Hexagonal Ho5NiPb3 from first principles

The starting structure is Materials Project mp-568340.

VASP relaxed the atoms and the lattice in PBE, with PBE PAW potentials (Ni_pv, Ho_3, Pb_d), a 520 eV cutoff, Gaussian smearing of 0.1 eV and 4×4×4 k-points along the computed cell's own vectors. The spins are collinear and spin–orbit coupling is left out, so no moment has an orbital part. An atom's moment is the part within a sphere round it, so the atoms' moments needn't add up to the cell's.

Computing times, on virtual CPUs of a shared Intel Xeon server
Method | k-points | Work | Runs | Total CPU time
PBE (VASP) | 4×4×4 | 1 cell of 18 atoms, relaxed | 4 | 3.7 h
A total includes any relaxation, mostly from another method's geometry, and further runs for band edges, spin states, other properties or references, whose cells and meshes can differ.

The 4f electrons of Ho are frozen in the core, as in Ho³⁺, so no computed moment includes theirs. By Hund's rules the free ion has 10 μB, from spin and orbit together, and a crystal's field can lower that. The PBE formation energy is against the pure elements, each relaxed by the same method, and has no fitted corrections. In a test on known compounds, such values lay typically 0.05 eV per atom from measured enthalpies, and over 0.18 in one case of ten. It doesn't show whether the crystal is stable against other compounds.

The crystal is hexagonal, P63/mcm (No. 193), with a = 9.135 Å, c = 6.651 Å. These and the sites are of the conventional cell, and the computed one has 18 atoms.

Element | Site | Position | Spin moment in PBE, without the 4f electrons of Ho (μB)
Ni | 2b | 0, 0, 0 | 0.00
Ho | 6g | 0, 0.2382, 1/4 | 0.00
Ho | 4d | 1/3, 2/3, 0 | 0.00
Pb | 6g | 0, 0.6008, 1/4 | 0.00

Property | Method and value
Net spin moment of the 18-atom cell, without the 4f electrons of Ho | PBE gives 0.00 μB
Formation energy | PBE gives −0.524 eV/atom
Volume | PBE gives 26.70 Å³ per atom

In PBE the state given has no atom with a moment of 0.1 μB or more, and no gap or one of under 0.1 eV. Its spins started with sizes of 1.5 μB on Ni. The crystal was first relaxed from a start with parallel spins, and one other pattern of signs was then tried at that geometry. That ended with much the same moments as the first. An order that wasn't tried may lie lower. The relaxation kept the symmetry of the atoms and their starting spins. Any distortions of under 0.02 Å were then averaged out.